Relaxed structures: AgCl

Biaxial strain was applied to AgCl in the (110) plane. Positive strain is tensile. The atoms and the rest of the lattice relaxed, so that the only stress is the imposed one.

AgCl (Fm-3m), -3% biaxial strain in the (110) plane, relaxed in PBE (VASP):
{"group": "Immm", "cell": {"a": 3.845, "b": 4.154, "c": 5.437}, "sites": [["Ag", "2a", 0, 0, 0], ["Cl", "2c", 0, 0, 0.5]]}

AgCl (Fm-3m), -1.5% biaxial strain in the (110) plane, relaxed in PBE (VASP):
{"group": "Immm", "cell": {"a": 3.904, "b": 4.055, "c": 5.522}, "sites": [["Ag", "2a", 0, 0, 0], ["Cl", "2c", 0, 0, 0.5]]}

AgCl (Fm-3m), +1.5% biaxial strain in the (110) plane, relaxed in PBE (VASP):
{"group": "Immm", "cell": {"a": 3.879, "b": 4.023, "c": 5.69}, "sites": [["Ag", "2a", 0, 0, 0], ["Cl", "2c", 0, 0, 0.5]]}

AgCl (Fm-3m), +3% biaxial strain in the (110) plane, relaxed in PBE (VASP):
{"group": "Immm", "cell": {"a": 3.8, "b": 4.083, "c": 5.774}, "sites": [["Ag", "2a", 0, 0, 0], ["Cl", "2c", 0, 0, 0.5]]}

AgCl (Fm-3m), +3% biaxial strain in the (110) plane, other dimensions held, relaxed in PBE (VASP):
{"group": "Immm", "cell": {"a": 3.964, "b": 4.083, "c": 5.774}, "sites": [["Ag", "2a", 0, 0, 0], ["Cl", "2c", 0, 0, 0.5]]}
